Relaxed structures: Ge3N4

One point defect at a time was put into Ge3N4: Ge vacancy; N interstitial; O interstitial. The perfect cell has 28 atoms. Its lattice was held, and the atoms relaxed.

A neutral N interstitial in Ge3N4 (P63/m), 28-atom cell, spin-polarized, relaxed in PBEsol (Quantum ESPRESSO):
29
Lattice="0 0 6.1688 8.0566 0 0 -4.0283 6.9772 0" pbc="T T T"
Ge 5.524 1.137 0.943
Ge 4.317 3.994 0.926
N 2.704 4.858 0.9
Ge 2.255 1.7 0.951
N 4.019 2.194 0.969
N -1.133 2.336 0.95
N -1.894 6.84 0.959
N 5.819 0.18 2.474
N 1.442 2.2 2.509
Ge -0.287 2.823 2.494
N 5.076 4.528 2.502
Ge 1.983 5.328 2.492
N 0.263 4.622 2.591
Ge -2.011 6.067 2.626
N -0.368 5.6 3.198
Ge 5.51 1.121 4.024
N 3.994 2.171 4.035
N -1.147 2.369 4.049
Ge 2.207 1.729 4.109
Ge 4.308 3.974 4.078
N 2.692 4.851 4.099
N -2.283 6.94 4.242
N 5.558 0.155 5.573
N 1.462 2.463 5.63
Ge -0.341 2.97 5.598
N 5.256 4.417 5.586
Ge 1.704 5.293 5.587
Ge -1.607 5.832 5.594
N -0.065 4.783 5.751

A neutral O interstitial in Ge3N4 (P63/m), 28-atom cell, relaxed in PBEsol (Quantum ESPRESSO):
29
Lattice="0 0 6.1688 8.0566 0 0 -4.0283 6.9772 0" pbc="T T T"
Ge 5.393 1.225 0.952
Ge 2.23 1.628 1.005
N 3.934 2.318 0.998
N -1.314 2.474 0.964
Ge 4.236 4.143 1.002
N 2.498 4.772 0.995
N -1.44 6.786 1.022
N 5.869 0.21 2.547
O 7.266 0.346 2.547
N 1.387 2.157 2.547
Ge -0.387 2.675 2.547
N -0.089 4.579 2.547
N 5.062 4.669 2.547
Ge 1.621 5.186 2.547
Ge -1.503 5.738 2.547
Ge 5.393 1.225 4.141
Ge 2.23 1.628 4.088
N 3.934 2.318 4.096
N -1.314 2.474 4.129
Ge 4.236 4.143 4.091
N 2.498 4.772 4.098
N -1.44 6.786 4.071
N 5.489 0.173 5.631
N 1.306 2.038 5.631
Ge -0.351 2.873 5.631
N -0.052 4.669 5.631
N 5.04 4.748 5.631
Ge 1.651 5.314 5.631
Ge -1.49 5.794 5.631
